Relaxed structures: InCuGa2O4

In InCuGa2O4, every Ga atom was replaced by Al or Sc. Each began in the structure of InCuGa2O4, and the atoms and the lattice relaxed within its symmetry.

InCuGa2O4 (P-6m2), relaxed in LDA (our DFT code):
{"group": "P-6m2", "cell": {"a": 2.949, "c": 12.107}, "sites": [["Cu", "1f", "2/3", "1/3", 0.5], ["Ga", "2g", 0, 0, 0.2675], ["In", "1c", "1/3", "2/3", 0], ["O", "2h", "1/3", "2/3", 0.1843], ["O", "2i", "2/3", "1/3", 0.35]]}

InCuGa2O4 (P-6m2), relaxed in PBEsol (SIESTA):
{"group": "P-6m2", "cell": {"a": 2.993, "c": 12.307}, "sites": [["Cu", "1f", "2/3", "1/3", 0.5], ["Ga", "2g", 0, 0, 0.2676], ["In", "1c", "1/3", "2/3", 0], ["O", "2h", "1/3", "2/3", 0.1842], ["O", "2i", "2/3", "1/3", 0.3498]]}

InCuAl2O4 (P-6m2), relaxed in LDA (our DFT code):
{"group": "P-6m2", "cell": {"a": 2.848, "c": 11.946}, "sites": [["Al", "2g", 0, 0, 0.2676], ["Cu", "1f", "2/3", "1/3", 0.5], ["In", "1c", "1/3", "2/3", 0], ["O", "2h", "1/3", "2/3", 0.1872], ["O", "2i", "2/3", "1/3", 0.3471]]}

InCuSc2O4 (P-6m2), relaxed in PBE (VASP):
{"group": "P-6m2", "cell": {"a": 3.218, "c": 12.439}, "sites": [["Cu", "1f", "2/3", "1/3", 0.5], ["In", "1c", "1/3", "2/3", 0], ["O", "2h", "1/3", "2/3", 0.1836], ["O", "2i", "2/3", "1/3", 0.3517], ["Sc", "2g", 0, 0, 0.2686]]}

InCuSc2O4 (P-6m2), relaxed in LDA (our DFT code):
{"group": "P-6m2", "cell": {"a": 3.135, "c": 12.137}, "sites": [["Cu", "1f", "2/3", "1/3", 0.5], ["In", "1c", "1/3", "2/3", 0], ["O", "2h", "1/3", "2/3", 0.183], ["O", "2i", "2/3", "1/3", 0.3526], ["Sc", "2g", 0, 0, 0.2688]]}

InCuAl2O4 (P-6m2), held on the lattice of InCuGa2O4, relaxed in PBE (VASP):
{"group": "P-6m2", "cell": {"a": 3.031, "c": 12.408}, "sites": [["Al", "2g", 0, 0, 0.2689], ["Cu", "1f", "2/3", "1/3", 0.5], ["In", "1c", "1/3", "2/3", 0], ["O", "2h", "1/3", "2/3", 0.1915], ["O", "2i", "2/3", "1/3", 0.3461]]}

InCuAl2O4 (P-6m2), held on the lattice of InCuGa2O4, relaxed in LDA (our DFT code):
{"group": "P-6m2", "cell": {"a": 2.949, "c": 12.106}, "sites": [["Al", "2g", 0, 0, 0.2689], ["Cu", "1f", "2/3", "1/3", 0.5], ["In", "1c", "1/3", "2/3", 0], ["O", "2h", "1/3", "2/3", 0.1902], ["O", "2i", "2/3", "1/3", 0.3472]]}

InCuAl2O4 (P-6m2), held on the lattice of InCuGa2O4, relaxed in r2SCAN (our DFT code):
{"group": "P-6m2", "cell": {"a": 2.979, "c": 12.247}, "sites": [["Al", "2g", 0, 0, 0.2684], ["Cu", "1f", "2/3", "1/3", 0.5], ["In", "1c", "1/3", "2/3", 0], ["O", "2h", "1/3", "2/3", 0.19], ["O", "2i", "2/3", "1/3", 0.346]]}
